Relaxed structures: Pt2CuAl

The amount of Mn in Pt2CuAl was varied, by putting it in place of one Cu atom in cells of 32 and 16 atoms. In each cell the atoms and the lattice relaxed.

Mn substituting for Cu in Pt2CuAl (P4/mmm), 12.5% Mn, spin-polarized, relaxed in PBEsol:
{"group": "I4/mmm", "cell": {"a": 7.895, "c": 14.05}, "sites": [["Al", "8f", 0.25, 0.25, 0.25], ["Al", "8h", 0.2464, 0.2464, 0.5], ["Cu", "2b", 0, 0, 0.5], ["Cu", "4c", 0, 0.5, 0], ["Cu", "4d", 0, 0.5, 0.25], ["Cu", "4e", 0, 0, 0.2493], ["Mn", "2a", 0, 0, 0], ["Pt", "16n", 0, 0.2499, 0.3743], ["Pt", "16n", 0, 0.2509, 0.1244]]}

Mn substituting for Cu in Pt2CuAl (P4/mmm), 12.5% Mn, spin-polarized, relaxed in r2SCAN:
{"group": "I4/mmm", "cell": {"a": 7.951, "c": 14.022}, "sites": [["Al", "8f", 0.25, 0.25, 0.25], ["Al", "8h", 0.2457, 0.2457, 0.5], ["Cu", "2b", 0, 0, 0.5], ["Cu", "4c", 0, 0.5, 0], ["Cu", "4d", 0, 0.5, 0.25], ["Cu", "4e", 0, 0, 0.2492], ["Mn", "2a", 0, 0, 0], ["Pt", "16n", 0, 0.2497, 0.3743], ["Pt", "16n", 0, 0.2515, 0.1249]]}

Mn substituting for Cu in Pt2CuAl (P4/mmm), 25% Mn, spin-polarized, relaxed in PBEsol:
{"group": "I4/mmm", "cell": {"a": 7.893, "c": 7.063}, "sites": [["Al", "8h", 0.2436, 0.2436, 0.5], ["Cu", "2b", 0, 0, 0.5], ["Cu", "4c", 0, 0.5, 0], ["Mn", "2a", 0, 0, 0], ["Pt", "16n", 0, 0.251, 0.2458]]}

Mn substituting for Cu in Pt2CuAl (P4/mmm), 25% Mn, spin-polarized, relaxed in r2SCAN:
{"group": "I4/mmm", "cell": {"a": 7.96, "c": 7.046}, "sites": [["Al", "8h", 0.2435, 0.2435, 0.5], ["Cu", "2b", 0, 0, 0.5], ["Cu", "4c", 0, 0.5, 0], ["Mn", "2a", 0, 0, 0], ["Pt", "16n", 0, 0.2515, 0.2472]]}
